Relaxed structures: In2Ga2BAs5

Films of In2Ga2BAs5 with (11-20) faces were cut to different thicknesses. Each has the bulk's composition, and bare surfaces. Indices refer to the conventional cell of the ordered crystal (R3m). The in-plane lattice was held at the bulk's, and all atoms relaxed.

The (11-20) surface of In2Ga2BAs5 (R3m), 4.0 Å film, relaxed in r2SCAN:
20
Lattice="16.7675 -0.0057 0 -0.9616 6.8965 0 0 0 15.001" pbc="T T F"
As 1.689 4.058 6.052
As 8.426 2.283 6.154
As 15.638 1.209 6.267
As 11.764 5.344 6.251
As 5.157 6.846 6.959
Ga -0.383 3.37 7.138
In 9.424 4.49 7.127
Ga 13.487 0.558 7.214
B 6.719 1.94 7.207
In 2.677 6.082 7.377
In 3.158 2.634 7.624
Ga 13.006 4.006 7.787
B 6.238 5.388 7.794
In 9.904 1.042 7.874
Ga -0.864 6.818 7.863
As 5.638 3.398 8.042
As 15.158 4.657 8.734
As 12.245 1.896 8.75
As 7.945 5.731 8.847
As 2.17 0.609 8.949

The (11-20) surface of In2Ga2BAs5 (R3m), 4.0 Å film, relaxed in PBEsol:
20
Lattice="16.7323 0.0002 0 -0.9571 6.8647 0 0 0 15.001" pbc="T T F"
As 1.691 4.038 6.046
As 8.401 2.273 6.142
As 15.599 1.213 6.249
As 11.73 5.326 6.234
As 5.157 6.826 6.954
In 9.407 4.463 7.145
Ga 13.458 0.557 7.229
B 6.709 1.935 7.212
Ga -0.379 3.355 7.151
In 2.68 6.055 7.375
In 3.159 2.622 7.626
Ga 12.979 3.989 7.772
B 6.231 5.368 7.789
Ga -0.857 6.788 7.85
In 9.886 1.031 7.856
As 5.635 3.394 8.046
As 12.209 1.894 8.767
As 15.121 4.645 8.752
As 7.923 5.705 8.859
As 2.169 0.605 8.955

The (11-20) surface of In2Ga2BAs5 (R3m), 6.0 Å film, relaxed in r2SCAN:
30
Lattice="16.7675 -0.0057 0 -0.9616 6.8965 0 0 0 17.0019" pbc="T T F"
As 1.894 3.694 6.034
As 15.797 0.99 6.24
As 8.374 2.239 6.255
As 12.011 5.066 6.255
In 9.468 4.538 6.699
Ga -0.377 3.28 6.818
In 2.53 6.072 6.767
Ga 13.515 0.45 6.858
As 6.018 0.04 7.251
B 6.854 2.038 7.627
Ga 16.485 0.197 8.501
As 2.139 0.573 8.501
In 9.661 1.563 8.501
As 12.321 1.792 8.501
In 2.906 3.098 8.501
As 5.549 3.493 8.501
Ga 12.745 4.255 8.501
As 15.219 4.611 8.501
B 6.118 5.546 8.501
As 8.131 5.901 8.501
B 6.854 2.038 9.375
As 6.018 0.04 9.751
Ga 13.515 0.45 10.143
Ga -0.377 3.28 10.184
In 2.53 6.072 10.235
In 9.468 4.538 10.303
As 8.374 2.239 10.747
As 12.011 5.066 10.747
As 15.797 0.99 10.762
As 1.894 3.694 10.968

The (11-20) surface of In2Ga2BAs5 (R3m), 6.0 Å film, relaxed in PBEsol:
30
Lattice="16.7323 0.0002 0 -0.9571 6.8647 0 0 0 17.0019" pbc="T T F"
As 1.906 3.661 6.035
As 15.773 0.98 6.229
As 11.996 5.031 6.246
As 8.34 2.221 6.254
In 9.461 4.508 6.72
Ga -0.365 3.259 6.838
In 2.531 6.038 6.789
Ga 13.492 0.445 6.877
As 6.016 0.052 7.244
B 6.826 2.041 7.621
Ga 16.426 0.222 8.501
As 2.123 0.581 8.501
In 9.626 1.58 8.501
As 12.284 1.793 8.501
In 2.893 3.106 8.501
As 5.54 3.488 8.501
Ga 12.709 4.255 8.501
As 15.185 4.605 8.501
B 6.11 5.537 8.501
As 8.117 5.887 8.501
B 6.826 2.041 9.381
As 6.016 0.052 9.758
Ga 13.492 0.445 10.125
Ga -0.365 3.259 10.164
In 2.531 6.038 10.213
In 9.461 4.508 10.282
As 8.34 2.221 10.748
As 15.773 0.98 10.773
As 11.996 5.031 10.756
As 1.906 3.661 10.967

The (11-20) surface of In2Ga2BAs5 (R3m), 8.0 Å film, relaxed in r2SCAN:
40
Lattice="16.7675 -0.0057 0 -0.9616 6.8965 0 0 0 19.0029" pbc="T T F"
As 1.946 3.735 5.964
As 8.296 2.258 6.075
As 11.877 5.177 6.23
As 15.818 1.008 6.269
In 9.342 4.583 6.748
Ga 13.539 0.502 6.943
Ga -0.272 3.275 6.896
In 2.793 6.004 6.928
As 5.346 6.743 6.884
B 6.67 1.922 7.245
In 9.664 1.446 8.225
In 3.035 2.867 8.24
Ga 16.628 0.103 8.419
Ga 12.731 4.265 8.353
As 12.273 1.839 8.519
As 15.195 4.573 8.508
As 2.292 0.41 8.598
As 5.7 3.195 8.571
B 5.998 5.683 8.635
As 8.054 5.87 8.605
B 6.479 2.235 10.368
As 8.534 2.421 10.398
As 1.811 3.858 10.405
As 5.219 6.643 10.432
As 15.676 1.125 10.495
As 11.792 5.287 10.484
Ga 16.147 3.551 10.583
Ga 13.212 0.817 10.65
In 9.183 4.895 10.778
In 2.554 6.315 10.763
B 6.189 5.37 11.758
In 3.274 2.556 12.074
As 5.826 3.294 12.119
Ga 13.058 3.95 12.06
Ga -0.752 6.724 12.107
In 9.823 1.135 12.255
As 15.337 4.456 12.734
As 12.357 1.729 12.773
As 7.815 5.706 12.927
As 2.427 0.287 13.038

The (11-20) surface of In2Ga2BAs5 (R3m), 8.0 Å film, relaxed in PBEsol:
40
Lattice="16.7323 0.0002 0 -0.9571 6.8647 0 0 0 19.0029" pbc="T T F"
As 1.951 3.723 5.959
As 8.261 2.226 6.078
As 11.85 5.148 6.22
As 15.794 1.005 6.26
In 9.329 4.538 6.769
Ga -0.259 3.262 6.915
As 5.351 6.732 6.918
Ga 13.516 0.497 6.961
In 2.803 5.972 6.963
B 6.656 1.934 7.281
In 9.639 1.435 8.222
In 3.034 2.871 8.235
Ga 16.587 0.123 8.421
Ga 12.695 4.26 8.352
As 12.241 1.837 8.528
As 15.158 4.566 8.515
As 2.288 0.422 8.613
As 5.689 3.212 8.59
B 5.982 5.621 8.649
As 8.03 5.831 8.613
B 6.461 2.188 10.354
As 8.509 2.399 10.39
As 1.809 3.855 10.389
As 5.211 6.645 10.413
As 15.636 1.133 10.488
As 11.762 5.27 10.475
Ga 16.109 3.555 10.582
Ga 13.174 0.828 10.651
In 9.161 4.867 10.78
In 2.555 6.304 10.768
B 6.177 5.366 11.722
In 3.281 2.54 12.04
Ga 13.038 3.929 12.042
As 5.83 3.3 12.084
Ga -0.738 6.695 12.088
In 9.807 1.105 12.233
As 15.316 4.438 12.743
As 12.329 1.715 12.783
As 7.783 5.659 12.925
As 2.429 0.29 13.044
